Relaxed structures: Ti2CoCu

Films of Ti2CoCu with (110) faces were cut to different thicknesses. Each has the bulk's composition, and bare surfaces. The in-plane lattice was held at the bulk's, and all atoms relaxed.

Ti2CoCu (Fm-3m), relaxed in PBEsol:
{"group": "Fm-3m", "cell": {"a": 5.966}, "sites": [["Co", "4a", 0, 0, 0], ["Cu", "4b", 0, 0, 0.5], ["Ti", "8c", 0.25, 0.25, 0.25]]}

The (110) surface of Ti2CoCu (Fm-3m), 4.2 Å film, relaxed in r2SCAN:
8
Lattice="4.2444 0 0 0 6.0025 0 0 0 15.1093" pbc="T T F"
Ti 0 1.548 6.458
Ti 0 4.455 6.458
Cu 2.122 0 6.565
Co 2.122 3.001 6.98
Co 0 0 8.129
Cu 0 3.001 8.544
Ti 2.122 1.454 8.652
Ti 2.122 4.549 8.652

The (110) surface of Ti2CoCu (Fm-3m), 4.2 Å film, relaxed in PBEsol:
8
Lattice="4.2183 0 0 0 5.9656 0 0 0 15.1093" pbc="T T F"
Ti 0 1.54 6.46
Ti 0 4.425 6.46
Cu 2.109 0 6.573
Co 2.109 2.983 6.974
Co 0 0 8.135
Cu 0 2.983 8.536
Ti 2.109 1.443 8.65
Ti 2.109 4.523 8.65

The (110) surface of Ti2CoCu (Fm-3m), 6.3 Å film, relaxed in r2SCAN:
12
Lattice="4.2444 0 0 0 6.0025 0 0 0 17.2185" pbc="T T F"
Ti 0 1.569 6.457
Ti 0 4.434 6.457
Cu 2.122 0 6.564
Co 2.122 3.001 6.789
Co 0 0 8.609
Ti 2.122 1.512 8.609
Cu 0 3.001 8.609
Ti 2.122 4.49 8.609
Co 2.122 3.001 10.43
Cu 2.122 0 10.655
Ti 0 1.569 10.761
Ti 0 4.434 10.761

The (110) surface of Ti2CoCu (Fm-3m), 6.3 Å film, relaxed in PBEsol:
12
Lattice="4.2183 0 0 0 5.9656 0 0 0 17.2185" pbc="T T F"
Ti 0 1.554 6.48
Ti 0 4.412 6.48
Cu 2.109 0 6.558
Co 2.109 2.983 6.803
Co 0 0 8.609
Ti 2.109 1.494 8.609
Cu 0 2.983 8.609
Ti 2.109 4.472 8.609
Co 2.109 2.983 10.415
Cu 2.109 0 10.66
Ti 0 1.554 10.739
Ti 0 4.412 10.739

The (110) surface of Ti2CoCu (Fm-3m), 8.4 Å film, relaxed in r2SCAN:
16
Lattice="4.2444 0 0 0 6.0025 0 0 0 19.3278" pbc="T T F"
Ti 0 1.54 6.332
Ti 0 4.463 6.332
Cu 2.122 0 6.497
Co 2.122 3.001 6.821
Co 0 0 8.114
Cu 0 3.001 8.411
Ti 2.122 1.462 8.596
Ti 2.122 4.54 8.596
Ti 0 1.539 10.732
Ti 0 4.463 10.732
Cu 2.122 0 10.917
Co 2.122 3.001 11.213
Co 0 0 12.507
Cu 0 3.001 12.831
Ti 2.122 1.462 12.996
Ti 2.122 4.541 12.996

The (110) surface of Ti2CoCu (Fm-3m), 8.4 Å film, relaxed in PBEsol:
16
Lattice="4.2183 0 0 0 5.9656 0 0 0 19.3278" pbc="T T F"
Ti 0 1.53 6.352
Ti 0 4.435 6.352
Cu 2.109 0 6.519
Co 2.109 2.983 6.834
Co 0 0 8.13
Cu 0 2.983 8.423
Ti 2.109 1.453 8.61
Ti 2.109 4.513 8.61
Ti 0 1.53 10.718
Ti 0 4.435 10.718
Cu 2.109 0 10.905
Co 2.109 2.983 11.198
Co 0 0 12.494
Cu 0 2.983 12.809
Ti 2.109 1.452 12.975
Ti 2.109 4.513 12.975
